Relaxed structures: FeNiB2

Films of FeNiB2 with (010) faces were cut to different thicknesses. Each has the bulk's composition, and bare surfaces. Indices refer to the conventional cell of the ordered crystal (Amm2). The in-plane lattice was held at the bulk's, and all atoms relaxed.

FeNiB2 (Amm2), spin-polarized, relaxed in PBE (VASP):
{"group": "Amm2", "cell": {"a": 2.995, "b": 2.913, "c": 7.349}, "sites": [["B", "2a", 0, 0, 0.5708], ["B", "2b", 0.5, 0, 0.4304], ["Fe", "2b", 0.5, 0, 0.1424], ["Ni", "2a", 0, 0, 0.8564]]}

The (010) surface of FeNiB2 (Amm2), 4.4 Å film, spin-polarized, relaxed in PBE (VASP):
12
Lattice="7.3487 0 0 0 2.9948 0 0 0 15.9133" pbc="T T F"
B 6.915 1.497 6.494
B 0.454 0 6.561
Ni 2.566 0 6.634
Fe 4.8 1.497 6.581
B 4.222 0 7.957
Ni 6.285 0 7.957
Fe 1.011 1.497 7.957
B 3.104 1.497 7.957
Ni 2.566 0 9.279
Fe 4.8 1.497 9.333
B 0.454 0 9.352
B 6.915 1.497 9.419

The (010) surface of FeNiB2 (Amm2), 5.8 Å film, spin-polarized, relaxed in PBE (VASP):
16
Lattice="7.3487 0 0 0 2.9948 0 0 0 17.3699" pbc="T T F"
B 0.425 0 6.627
Ni 2.544 0 6.607
Fe 4.843 1.497 6.554
B 6.908 1.497 6.554
B 3.144 1.497 7.838
B 4.229 0 7.854
Fe 1.01 1.497 7.955
Ni 6.292 0 8.061
Ni 2.618 0 9.309
Fe 4.684 1.497 9.415
B 0.554 0 9.516
B 6.819 1.497 9.532
B 4.099 0 10.743
Ni 6.218 0 10.763
Fe 1.169 1.497 10.816
B 3.234 1.497 10.816

The (010) surface of FeNiB2 (Amm2), 7.3 Å film, spin-polarized, relaxed in PBE (VASP):
20
Lattice="7.3487 0 0 0 2.9948 0 0 0 18.8265" pbc="T T F"
B 6.917 1.497 6.513
B 0.44 0 6.587
Ni 2.563 0 6.642
Fe 4.832 1.497 6.557
B 4.217 0 7.907
B 3.152 1.497 7.889
Ni 6.284 0 8.019
Fe 1.025 1.497 7.951
B 0.534 0 9.413
Ni 2.616 0 9.413
Fe 4.666 1.497 9.413
B 6.812 1.497 9.413
Ni 6.284 0 10.807
B 4.217 0 10.92
Fe 1.025 1.497 10.875
B 3.152 1.497 10.938
B 0.44 0 12.239
Ni 2.563 0 12.185
Fe 4.832 1.497 12.269
B 6.917 1.497 12.313

The (010) surface of FeNiB2 (Amm2), 8.7 Å film, spin-polarized, relaxed in PBE (VASP):
24
Lattice="7.3487 0 0 0 2.9948 0 0 0 20.2832" pbc="T T F"
B 6.917 1.497 6.532
B 0.436 0 6.61
Ni 2.551 0 6.637
Fe 4.847 1.497 6.563
B 4.223 0 7.882
B 3.151 1.497 7.868
Ni 6.29 0 8.044
Fe 1.022 1.497 7.964
Ni 2.614 0 9.39
Fe 4.697 1.497 9.411
B 0.522 0 9.45
B 6.822 1.497 9.453
B 4.197 0 10.833
B 3.148 1.497 10.83
Ni 6.288 0 10.893
Fe 1.023 1.497 10.873
Ni 2.616 0 12.24
Fe 4.696 1.497 12.319
B 0.549 0 12.401
B 6.826 1.497 12.415
Ni 6.226 0 13.646
B 4.11 0 13.674
Fe 1.172 1.497 13.72
B 3.243 1.497 13.752
